Relaxed structures: Ge5Si

In Ge5Si, one Si atom in 4 was replaced by B, Al or Ga. All runs used one cell of 24 atoms, in which the atoms and the lattice relaxed.

Ge5Si (P3m1), relaxed in PBE (GPAW):
{"group": "P3m1", "cell": {"a": 4.043, "c": 9.865}, "sites": [["Ge", "1a", 0, 0, 0.4145], ["Ge", "1a", 0, 0, 0.6667], ["Ge", "1b", "1/3", "2/3", 0.3293], ["Ge", "1c", "2/3", "1/3", 0.0046], ["Ge", "1c", "2/3", "1/3", 0.7516], ["Si", "1b", "1/3", "2/3", "1/12"]]}

B substituting for Si in Ge5Si (P3m1), 1 in 4, relaxed in PBE (GPAW):
{"group": "P3m1", "cell": {"a": 7.966, "c": 9.799}, "sites": [["B", "1a", 0, 0, 0.9167], ["Ge", "1a", 0, 0, 0.6999], ["Ge", "1b", "1/3", "2/3", 0.3258], ["Ge", "1b", "1/3", "2/3", 0.5799], ["Ge", "1c", "2/3", "1/3", 0.2506], ["Ge", "1c", "2/3", "1/3", 0.9949], ["Ge", "3d", 0.1515, 0.3029, 0.986], ["Ge", "3d", 0.1649, 0.3297, 0.2399], ["Ge", "3d", 0.3252, 0.1626, 0.5888], ["Ge", "3d", 0.3295, 0.1647, 0.337], ["Ge", "3d", 0.5005, 0.0009, 0.673], ["Si", "3d", 0.0039, 0.5019, 0.9193]]}

Al substituting for Si in Ge5Si (P3m1), 1 in 4, relaxed in PBE (GPAW):
{"group": "P3m1", "cell": {"a": 8.096, "c": 9.93}, "sites": [["Al", "1a", 0, 0, 0.9168], ["Ge", "1a", 0, 0, 0.6678], ["Ge", "1b", "1/3", "2/3", 0.34], ["Ge", "1b", "1/3", "2/3", 0.5892], ["Ge", "1c", "2/3", "1/3", 0.2436], ["Ge", "1c", "2/3", "1/3", 0.9933], ["Ge", "3d", 0.1683, 0.3366, 0.2474], ["Ge", "3d", 0.1684, 0.3368, 0.9974], ["Ge", "3d", 0.3327, 0.1663, 0.5824], ["Ge", "3d", 0.335, 0.1675, 0.3321], ["Ge", "3d", 0.5007, 0.0014, 0.6724], ["Si", "3d", 0.0028, 0.5014, 0.9181]]}

Ga substituting for Si in Ge5Si (P3m1), 1 in 4, relaxed in PBE (GPAW):
{"group": "P3m1", "cell": {"a": 8.091, "c": 9.926}, "sites": [["Ga", "1a", 0, 0, 0.9166], ["Ge", "1a", 0, 0, 0.6688], ["Ge", "1b", "1/3", "2/3", 0.3394], ["Ge", "1b", "1/3", "2/3", 0.5888], ["Ge", "1c", "2/3", "1/3", 0.2442], ["Ge", "1c", "2/3", "1/3", 0.9937], ["Ge", "3d", 0.168, 0.3361, 0.9973], ["Ge", "3d", 0.1681, 0.3363, 0.2475], ["Ge", "3d", 0.3326, 0.1663, 0.5827], ["Ge", "3d", 0.3348, 0.1674, 0.332], ["Ge", "3d", 0.5006, 0.0012, 0.6722], ["Si", "3d", 0.0022, 0.5011, 0.9177]]}
